Relaxed structures: CdZnS2

Films of CdZnS2 with (11-20) faces were cut to different thicknesses. Each has the bulk's composition, and bare surfaces. Indices refer to the conventional cell of the ordered crystal (P3m1). The in-plane lattice was held at the bulk's, and all atoms relaxed.

The (11-20) surface of CdZnS2 (P3m1), 4.0 Å film, relaxed in PBE (VASP):
8
Lattice="6.6307 0 0 0 6.942 0 0 0 15.0039" pbc="T T F"
S 4.391 1.135 6.231
S 0.839 5.811 6.509
Zn 6.471 0.835 7.114
Cd 3.218 6.102 7.181
Cd 3.218 2.631 7.823
Zn 6.471 4.306 7.89
S 0.839 2.34 8.495
S 4.391 4.606 8.773

The (11-20) surface of CdZnS2 (P3m1), 6.0 Å film, relaxed in PBE (VASP):
12
Lattice="6.6307 0 0 0 6.942 0 0 0 17.0078" pbc="T T F"
S 4.345 1.306 6.282
S 0.747 5.69 6.487
Cd 3.165 6.13 6.761
Zn 6.449 0.783 6.949
S 0.816 2.266 8.504
Cd 3.463 2.269 8.504
Zn 0.105 4.628 8.504
S 4.33 4.67 8.504
Zn 6.449 0.783 10.059
Cd 3.165 6.13 10.247
S 0.747 5.69 10.521
S 4.345 1.306 10.726

The (11-20) surface of CdZnS2 (P3m1), 8.0 Å film, relaxed in PBE (VASP):
16
Lattice="6.6307 0 0 0 6.942 0 0 0 19.0118" pbc="T T F"
S 4.346 1.256 6.192
S 0.741 5.729 6.535
Cd 3.157 6.139 6.873
Zn 6.409 0.801 7.029
Cd 3.384 2.3 8.288
S 0.789 2.285 8.526
Zn 0.069 4.606 8.462
S 4.314 4.652 8.555
Zn 0.069 1.135 10.55
S 4.314 1.181 10.457
S 0.789 5.756 10.486
Cd 3.384 5.771 10.723
Zn 6.409 4.272 11.983
Cd 3.157 2.668 12.139
S 0.741 2.259 12.477
S 4.346 4.727 12.82
